Relaxed structures: ZrMnZn3Cu

Superlattices of ZrMnZn3Cu and ZrMnZn3Hg were built with (0001) interfaces. Each has n planes of Cu and then n of Hg, and n was varied. Indices refer to the conventional cell of the ordered crystal (R3m). On the cubic axes of the simpler crystal in which Cu and Zn aren't told apart, (0001) is of the type {111}. Each stands free: its atoms and lattice relaxed, so the two kinds of layer share one in-plane lattice. The two pure crystals are given unstrained, in the same structure.

Zr2Mn2Zn6CuHg (R3m), 1 + 1 superlattice, spin-polarized, relaxed in r2SCAN:
{"group": "R3m", "cell": {"a": 5.068, "c": 25.33}, "sites": [["Cu", "3a", 0, 0, 0.813], ["Hg", "3a", 0, 0, 0.3124], ["Mn", "3a", 0, 0, 0.124], ["Mn", "3a", 0, 0, 0.6215], ["Zn", "9b", 0.0018, 0.5009, 0.5586], ["Zn", "9b", 0.1691, 0.3382, 0.401], ["Zr", "3a", 0, 0, 0.0006], ["Zr", "3a", 0, 0, 0.4998]]}

Zr2Mn2Zn6CuHg (R3m), 2 + 2 superlattice, spin-polarized, relaxed in PBEsol:
{"group": "R3m", "cell": {"a": 4.99, "c": 49.673}, "sites": [["Cu", "3a", 0, 0, 0.5912], ["Cu", "3a", 0, 0, 0.8457], ["Hg", "3a", 0, 0, 0.096], ["Hg", "3a", 0, 0, 0.3414], ["Mn", "3a", 0, 0, 0.1884], ["Mn", "3a", 0, 0, 0.4404], ["Mn", "3a", 0, 0, 0.6896], ["Mn", "3a", 0, 0, 0.9369], ["Zn", "9b", 0.0018, 0.5009, 0.4727], ["Zn", "9b", 0.1669, 0.3338, 0.0517], ["Zn", "9b", 0.1684, 0.3369, 0.5519], ["Zn", "9b", 0.1691, 0.3382, 0.2973], ["Zr", "3a", 0, 0, 0.2477], ["Zr", "3a", 0, 0, 0.5022], ["Zr", "3a", 0, 0, 0.7516], ["Zr", "3a", 0, 0, 0.9978]]}

Zr2Mn2Zn6CuHg (R3m), 2 + 2 superlattice, spin-polarized, relaxed in r2SCAN:
{"group": "R3m", "cell": {"a": 5.064, "c": 50.817}, "sites": [["Cu", "3a", 0, 0, 0.5912], ["Cu", "3a", 0, 0, 0.8457], ["Hg", "3a", 0, 0, 0.0961], ["Hg", "3a", 0, 0, 0.3413], ["Mn", "3a", 0, 0, 0.1882], ["Mn", "3a", 0, 0, 0.4413], ["Mn", "3a", 0, 0, 0.6901], ["Mn", "3a", 0, 0, 0.9361], ["Zn", "9b", 0.0026, 0.5013, 0.4727], ["Zn", "9b", 0.1668, 0.3336, 0.0517], ["Zn", "9b", 0.1681, 0.3362, 0.5519], ["Zn", "9b", 0.1689, 0.3378, 0.2971], ["Zr", "3a", 0, 0, 0.2479], ["Zr", "3a", 0, 0, 0.5022], ["Zr", "3a", 0, 0, 0.7515], ["Zr", "3a", 0, 0, 0.9982]]}

ZrMnZn3Hg (R3m), spin-polarized, relaxed in r2SCAN (doubtful):
{"group": "R3m", "cell": {"a": 5.091, "c": 13.452}, "sites": [["Hg", "3a", 0, 0, 0.6282], ["Mn", "3a", 0, 0, 0.2321], ["Zn", "9b", 0.1672, 0.3343, 0.4632], ["Zr", "3a", 0, 0, 0.0002]]}
